Ta3WAl12 (Immm)

Ta3WAl12 was derived from TaAl3 (I4/mmm) by replacing 25% of the Ta by W in an ordered pattern.

How was it computed?
VASP relaxed the cell in r2SCAN, with PBE PAW potentials (Al, Ta_pv, W_sv), a 450 eV cutoff, Gaussian smearing of 0.1 eV. A copy was also relaxed with PBEsol (VASP) and the machine-learned potential PET-OMAD-S.

Computing times, on virtual CPUs of a shared Intel Xeon server
Method | k-points | One run
r2SCAN (VASP) | 6×6×6 | 4.3 min on 2 CPUs
PBEsol (VASP) | 6×6×6 | 4.9 min on 1 CPU
PET-OMAD-S | n/a | under 1 s on 1 CPU
One run is the wall time to compute the 16-atom cell from scratch, at fixed geometry with those k-points, plus any analysis of its bands, orbitals and charges, which differs between methods.

The density of states is a broadened average over interpolated bands, and can be 20% or more from the value at the Fermi level itself.

Where are the atoms?
{"space_group": "Immm (No. 71)", "abc_angstrom": [5.406, 8.435, 10.816], "angles": [90, 90, 90], "sites": [["Al", "4i", 0, 0, 0.2481], ["Al", "2d", 0, 0.5, 0], ["Al", "2b", 0.5, 0, 0], ["Al", "16o", 0.2498, 0.2494, 0.1249], ["W", "2a", 0, 0, 0], ["Ta", "2c", 0, 0, 0.5], ["Ta", "4j", 0.5, 0, 0.2497]]}

What does the calculation predict?
Method | Formation energy (eV/atom) | Volume per atom (Å³) | Bulk modulus (GPa) | Density of states within 0.4 eV of E_F (states/eV per atom)
r2SCAN | −0.320 | 15.41 | n/a | 0.25
PBEsol | −0.270 | 15.40 | n/a | 0.28
PET-OMAD-S | −0.269 | 15.35 | 133 | n/a

It has no band gap in r2SCAN, and the states at the Fermi level are mainly Ta d and W d. The force field EAM disagrees on the volume per atom, giving 16.84 Å³.

What is known of its stability?
At 0 K, PET-OMAD-S finds no imaginary vibration in a supercell of 32 atoms. Its r2SCAN energy of mixing from TaAl3 and WAl3 in the I4/mmm structure is −6 meV/atom.